Relaxed structures: Ca2Pt3PdSi4

One point defect at a time was put into Ca2Pt3PdSi4: Pd-on-Pt antisite (4-fold site); Pt vacancy (5-fold site); Pt interstitial. The perfect cell has 30 atoms. Its lattice was held, and the atoms relaxed.

A neutral Pd-on-Pt antisite (4-fold site) in Ca2Pt3PdSi4 (C222), 30-atom cell, relaxed in r2SCAN:
{"group": "C222", "cell": {"a": 5.94, "b": 17.816, "c": 9.852}, "sites": [["Ca", "4k", 0.25, 0.25, 0.7453], ["Ca", "8l", 0.2493, 0.0835, 0.2536], ["Pd", "2a", 0, 0, 0], ["Pd", "2b", 0, 0.5, 0], ["Pd", "4g", 0, 0.1659, 0], ["Pt", "4g", 0, 0.3327, 0], ["Pt", "4k", 0.25, 0.25, 0.3749], ["Pt", "8l", 0.2499, 0.4168, 0.6261], ["Si", "2c", 0, 0.5, 0.5], ["Si", "2d", 0, 0, 0.5], ["Si", "4h", 0, 0.1665, 0.5], ["Si", "4h", 0, 0.3337, 0.5], ["Si", "4k", 0.25, 0.25, 0.1306], ["Si", "8l", 0.2467, 0.4158, 0.8697]]}

A neutral Pd-on-Pt antisite (4-fold site) in Ca2Pt3PdSi4 (C222), 30-atom cell, relaxed in PBEsol:
{"group": "C222", "cell": {"a": 5.895, "b": 17.67, "c": 9.861}, "sites": [["Ca", "4k", 0.25, 0.25, 0.7458], ["Ca", "8l", 0.2495, 0.0835, 0.2533], ["Pd", "2a", 0, 0, 0], ["Pd", "2b", 0, 0.5, 0], ["Pd", "4g", 0, 0.1662, 0], ["Pt", "4g", 0, 0.333, 0], ["Pt", "4k", 0.25, 0.25, 0.3739], ["Pt", "8l", 0.2499, 0.4168, 0.6269], ["Si", "2c", 0, 0.5, 0.5], ["Si", "2d", 0, 0, 0.5], ["Si", "4h", 0, 0.1665, 0.5], ["Si", "4h", 0, 0.3336, 0.5], ["Si", "4k", 0.25, 0.25, 0.1309], ["Si", "8l", 0.2479, 0.4161, 0.8694]]}

A neutral Pt interstitial in Ca2Pt3PdSi4 (C222), 30-atom cell, relaxed in r2SCAN:
31
Lattice="4.2003 -4.2003 0 -4.1986 -8.3989 0 0 0 -9.8515" pbc="T T T"
Si -2.147 -8.39 -8.67
Si -2.099 -4.199 -8.732
Si 2.149 -4.209 -8.67
Ca 0.001 -6.3 -7.496
Pd 0 0 -7.457
Ca -0.003 -10.082 -7.42
Ca 0.005 -2.517 -7.42
Pt -2.099 -4.199 -6.295
Pt -1.919 -8.346 -6.123
Pt 1.921 -4.254 -6.123
Si 2.021 -6.359 -4.963
Si -2.019 -6.241 -4.963
Si 2.1 -2.1 -4.976
Si 0 0 -5.028
Si 0.101 -8.313 -4.897
Si -0.099 -4.287 -4.897
Pt 0.047 -10.488 -3.83
Pt -0.045 -2.111 -3.83
Pt 0.001 -6.3 -3.604
Ca -2.107 -8.417 -2.621
Ca 2.108 -4.183 -2.621
Ca -2.099 -4.199 -2.494
Si -0.022 -10.521 -1.448
Si 0.024 -2.079 -1.448
Si 0.001 -6.3 -1.264
Pt 0 0 -0.292
Pd -0.055 -8.447 -0.109
Pt -2.121 -6.29 -0.085
Pt 2.122 -6.309 -0.085
Pd 0.056 -4.152 -0.109
Pt 2.1 -2.1 -0.101

A neutral Pt interstitial in Ca2Pt3PdSi4 (C222), 30-atom cell, relaxed in PBEsol:
31
Lattice="4.1682 -4.1682 0 -4.1631 -8.3312 0 0 0 -9.8607" pbc="T T T"
Si -2.114 -8.322 -8.67
Si -2.082 -4.166 -8.729
Si 2.119 -4.177 -8.67
Ca 0.003 -6.25 -7.501
Pd 0 0 -7.472
Ca 0.004 -9.997 -7.43
Ca 0.001 -2.502 -7.43
Pt -2.082 -4.166 -6.301
Pt -1.902 -8.282 -6.142
Pt 1.907 -4.218 -6.142
Si 2.012 -6.302 -4.967
Si -2.007 -6.197 -4.967
Si 2.084 -2.084 -4.983
Si 0 0 -5.041
Si 0.1 -8.256 -4.899
Si -0.095 -4.244 -4.899
Pt 0.046 -10.412 -3.822
Pt -0.041 -2.088 -3.822
Pt 0.003 -6.25 -3.607
Ca -2.089 -8.35 -2.619
Ca 2.094 -4.149 -2.619
Ca -2.082 -4.166 -2.502
Si -0.021 -10.427 -1.451
Si 0.026 -2.073 -1.451
Si 0.003 -6.25 -1.274
Pt 0 0 -0.286
Pd -0.043 -8.371 -0.109
Pt 2.113 -6.255 -0.088
Pt -2.108 -6.245 -0.088
Pd 0.048 -4.128 -0.109
Pt 2.084 -2.084 -0.1
